Crystal record: Cr3W6Mo2 (C2/m)

Cr3W6Mo2 was modelled from V3W6Mo2 (C2/m) by replacing V by Cr.

How was it computed?
r2SCAN: meta-GGA DFT, gave the structure
HSE06: hybrid DFT, relaxed for itself
PBEsol: plane-wave DFT, relaxed for itself
PET-OMat-S: machine-learned potential, relaxed for itself

Computing times, on virtual CPUs of a shared AMD EPYC server
Method | k-points | One run
r2SCAN | 11×7×7 | 1.7 min on 2 CPUs
PBEsol | 11×7×7 | 1.8 min on 1 CPU
r2SCAN+rVV10 | 11×7×7 | 86 s on 2 CPUs
HSEsol | 10×7×7 | 53 s on 16 CPUs
HSE06 | 10×7×7 | 57 s on 16 CPUs
PET-OMat-S | n/a | under 1 s on 1 CPU
One run is the wall time to compute the 11-atom cell from scratch, at fixed geometry with those k-points, plus any analysis of its bands, orbitals and charges, which differs between methods.

The properties listed below are for a state with no moment on Cr. HSE06 tends to make a metal's bands too wide and its moments too large, so a GGA is often nearer to measurement. The density of states is a broadened average over interpolated bands, and can be 20% or more from the value at the Fermi level itself.

Where are the atoms?
{"space_group": "C2/m (No. 12)", "abc_angstrom": [27.752, 4.355, 2.695], "angles": [90, 93.78, 90], "sites": [["Cr", "2a", 0, 0, 0], ["Cr", "4i", 0.1824, 0, 0.454], ["Mo", "4i", 0.5445, 0, 0.3599], ["W", "4i", 0.0909, 0, 0.7251], ["W", "4i", 0.2723, 0, 0.1911], ["W", "4i", 0.6378, 0, 0.0984]]}

What does the calculation predict?
Property | r2SCAN | HSE06 | PBEsol | PET-OMat-S
Formation energy (eV/atom) | 0.160 | 0.373 | 0.087 | 0.077
Volume per atom (Å³) | 14.77 | 14.67 | 14.54 | 14.99
Bulk modulus (GPa) | n/a | n/a | 296 | 261
Density of states within 0.4 eV of E_F (states/eV per atom) | 0.62 | 0.44 | 0.72 | n/a
Shear modulus (GPa) | n/a | n/a | 135 | 122
Debye temperature from elasticity (K) | n/a | n/a | 409 | 389
Highest phonon at Γ (cm⁻¹) | n/a | n/a | 265 | 253

It has no band gap in r2SCAN, and the states at the Fermi level are mainly Cr d and W d. It has none in HSEsol or HSE06 either.

What is known of its stability?
At 0 K, PBEsol finds no imaginary vibration at the zone centre. In r2SCAN it is unstable against its elements.